Relaxed structures: SmPtSi

Films of SmPtSi with (110) faces were cut to different thicknesses. Each has the bulk's composition, and bare surfaces. The in-plane lattice was held at the bulk's, and all atoms relaxed.

SmPtSi (I41md), spin-polarized, relaxed in PBEsol (our DFT code):
{"group": "I4_1md", "cell": {"a": 4.184, "c": 14.163}, "sites": [["Pt", "4a", 0, 0, 0.5868], ["Si", "4a", 0, 0, 0.4186], ["Sm", "4a", 0, 0, 0.0016]]}

SmPtSi (I41md), spin-polarized, relaxed in r2SCAN (VASP):
{"group": "I4_1md", "cell": {"a": 4.231, "c": 14.294}, "sites": [["Pt", "4a", 0, 0, 0.587], ["Si", "4a", 0, 0, 0.4188], ["Sm", "4a", 0, 0, 0.0012]]}

The (110) surface of SmPtSi (I41md), 5.9 Å film, spin-polarized, relaxed in PBEsol (our DFT code):
12
Lattice="7.6746 -0.0038 0 -2.2785 5.461 0 0 0 17.4342" pbc="T T F"
Sm 3.827 0.015 6.561
Si 3.81 3.199 6.565
Pt 1.699 2.268 6.731
Si 0.967 0.415 7.946
Sm 6.48 2.672 7.944
Pt 4.199 4.995 8.036
Pt 0.361 4.997 9.398
Si 4.804 0.413 9.488
Sm 2.643 2.674 9.49
Pt 5.537 2.266 10.703
Sm 7.664 0.013 10.873
Si -0.028 3.2 10.869
